Crystal record: SbIn3Se6 (P21/m)

SbIn3Se6 was built from BiIn3S6 (P21/m) by replacing Bi by Sb, then replacing S by Se.

Structure relaxed by r2SCAN in the program VASP. Also run on that structure: the hybrid HSE06 (VASP). Relaxed separately: PBEsol (VASP).

Computing times, on virtual CPUs of a shared Intel Xeon server
Method | k-points | One run
r2SCAN (VASP) | 2×6×2 | 5.2 min on 6 CPUs
PBEsol (VASP) | 2×6×2 | 3.2 min on 4 CPUs
HSEsol (VASP) | 1×3×1 | 2.1 min on 8 CPUs
HSE06 (VASP) | 1×3×1 | 2.1 min on 8 CPUs
One run is the wall time to compute the 20-atom cell from scratch, at fixed geometry with those k-points, plus any analysis of its bands, orbitals and charges, which differs between methods.

Spin-orbit coupling is left out of the properties listed below, though the crystal holds Sb.

data_SbIn3Se6
_symmetry_space_group_name_H-M 'P21/m'
_symmetry_Int_Tables_number 11
_cell_length_a 11.26
_cell_length_b 4.052
_cell_length_c 13.313
_cell_angle_alpha 90
_cell_angle_beta 113.18
_cell_angle_gamma 90
loop_
_atom_site_label
_atom_site_fract_x
_atom_site_fract_y
_atom_site_fract_z
Se1 0.9732 0.25 0.2477
Se2 0.1437 0.75 0.1054
Se3 0.5253 0.25 0.2589
Se4 0.3395 0.25 0.4159
Se5 0.6706 0.75 0.067
Se6 0.1461 0.25 0.5785
In1 0.7265 0.25 0.2091
In2 0.5113 0.25 0.6203
In3 0.1159 0.25 0.9687
Sb1 0.0798 0.75 0.4084

Property | r2SCAN | HSE06 | PBEsol
Band gap (eV) | 1.34 | 1.71 | 0.92
Formation energy (eV/atom) | −0.565 | n/a | −0.425
Volume per atom (Å³) | 27.92 | n/a | 26.24
Harmonic-mean electron mass (m_e) | 0.325 | n/a | 0.234

In r2SCAN the gap is nearly direct; the valence edge is mainly Se p; the conduction edge is mainly In s and Se p. mBJ in the program VASP has no result, as it failed a test of convergence.

At 0 K, the machine-learned potential SevenNet-l3i5+D3(BJ) finds no imaginary vibration in a supercell of 80 atoms.